Relaxed structures: SrPd2ZnGa

One point defect at a time was put into SrPd2ZnGa: Zn vacancy; Sr vacancy; Pd vacancy. The perfect cell has 25 atoms. Its lattice was held, and the atoms relaxed.

SrPd2ZnGa (I-4m2), relaxed in PBEsol:
{"group": "I-4m2", "cell": {"a": 4.267, "c": 10.771}, "sites": [["Ga", "2c", 0, 0.5, 0.25], ["Pd", "4e", 0, 0, 0.3753], ["Sr", "2a", 0, 0, 0], ["Zn", "2d", 0, 0.5, 0.75]]}

A neutral Zn vacancy in SrPd2ZnGa (I-4m2), 25-atom cell, relaxed in r2SCAN (doubtful: the cell's symmetry or starting geometry may have kept it from a lower structure):
{"group": "I-4", "cell": {"a": 9.662, "c": 10.759}, "sites": [["Ga", "2d", 0, 0.5, 0.75], ["Ga", "8g", 0.1118, 0.8121, 0.2541], ["Pd", "4e", 0, 0, 0.1296], ["Pd", "8g", 0.0779, 0.3391, 0.3342], ["Pd", "8g", 0.093, 0.3064, 0.6147], ["Sr", "2b", 0, 0, 0.5], ["Sr", "8g", 0.098, 0.2976, 0.0058], ["Zn", "8g", 0.1108, 0.7995, 0.743]]}

A neutral Zn vacancy in SrPd2ZnGa (I-4m2), 25-atom cell, relaxed in PBEsol:
{"group": "I-4", "cell": {"a": 9.542, "c": 10.771}, "sites": [["Ga", "2d", 0, 0.5, 0.75], ["Ga", "8g", 0.1126, 0.8132, 0.2553], ["Pd", "4e", 0, 0, 0.1278], ["Pd", "8g", 0.0754, 0.345, 0.3342], ["Pd", "8g", 0.0928, 0.3077, 0.6103], ["Sr", "2b", 0, 0, 0.5], ["Sr", "8g", 0.0992, 0.2961, 0.0057], ["Zn", "8g", 0.1118, 0.7995, 0.7421]]}

A neutral Sr vacancy in SrPd2ZnGa (I-4m2), 25-atom cell, relaxed in r2SCAN:
{"group": "I-4", "cell": {"a": 9.662, "c": 10.759}, "sites": [["Ga", "2c", 0, 0.5, 0.25], ["Ga", "8g", 0.0941, 0.8033, 0.7546], ["Pd", "4e", 0, 0, 0.3752], ["Pd", "8g", 0.1049, 0.3042, 0.8745], ["Pd", "8g", 0.1068, 0.3036, 0.1296], ["Sr", "8g", 0.1038, 0.3017, 0.4994], ["Zn", "2d", 0, 0.5, 0.75], ["Zn", "8g", 0.0946, 0.8068, 0.2434]]}

A neutral Sr vacancy in SrPd2ZnGa (I-4m2), 25-atom cell, relaxed in PBEsol:
{"group": "I-4", "cell": {"a": 9.542, "c": 10.771}, "sites": [["Ga", "2c", 0, 0.5, 0.25], ["Ga", "8g", 0.0947, 0.8032, 0.755], ["Pd", "4e", 0, 0, 0.3766], ["Pd", "8g", 0.1049, 0.3041, 0.8763], ["Pd", "8g", 0.106, 0.3037, 0.1266], ["Sr", "8g", 0.1032, 0.3015, 0.4995], ["Zn", "2d", 0, 0.5, 0.75], ["Zn", "8g", 0.0954, 0.8054, 0.244]]}

A neutral Pd vacancy in SrPd2ZnGa (I-4m2), 25-atom cell, relaxed in r2SCAN:
24
Lattice="-2.1605 6.4814 5.3796 -6.4814 -2.1605 5.3796 2.1605 -6.4814 5.3796" pbc="T T T"
Sr -0.016 0.002 0.016
Ga -0.012 -2.262 2.682
Zn -2.205 -0.112 2.714
Pd 0.009 -0.092 3.986
Sr -2.16 2.16 5.234
Sr -2.145 -2.162 5.396
Pd -4.368 -4.341 6.689
Pd -4.274 0.021 6.689
Pd -4.315 4.246 6.722
Pd 0 -4.321 7.017
Zn -4.321 -2.16 8.031
Ga -2.273 -4.264 8.087
Zn 0.045 -2.048 8.094
Ga -6.369 -0.057 8.087
Ga -2.148 0.101 8.061
Zn -4.066 2.129 8.103
Pd -2.302 -6.476 9.326
Pd -6.34 2.155 9.326
Pd -2.17 -2.068 9.366
Sr -4.335 -4.323 10.799
Sr -4.307 0.003 10.799
Pd -6.487 -2.085 12.101
Ga -4.321 -2.16 13.446
Zn -6.736 0.032 13.483

A neutral Pd vacancy in SrPd2ZnGa (I-4m2), 25-atom cell, relaxed in PBEsol:
24
Lattice="-2.1336 6.4009 5.3856 -6.4009 -2.1336 5.3856 2.1336 -6.4009 5.3856" pbc="T T T"
Ga 0.011 -2.213 2.705
Zn -2.172 -0.036 2.7
Pd 0.005 -0.068 4.027
Sr -2.134 2.134 5.296
Sr -2.135 -2.104 5.39
Sr -2.133 6.372 5.39
Pd -4.281 -4.302 6.704
Pd -4.254 0.035 6.704
Pd -0.018 0.045 6.741
Pd -4.25 4.223 6.741
Pd 0 -4.267 6.804
Zn -4.267 -2.134 8.044
Ga -2.171 -4.22 8.074
Zn 0.038 -2.098 8.086
Ga -6.364 -0.048 8.074
Ga -2.145 0.079 8.091
Zn -4.026 2.121 8.142
Pd -2.254 -6.39 9.371
Pd -2.138 -2.065 9.413
Pd -6.28 2.123 9.371
Sr -4.251 -4.251 10.799
Sr -4.284 -0.016 10.799
Ga -4.267 -2.134 13.466
Zn -6.642 0.013 13.527
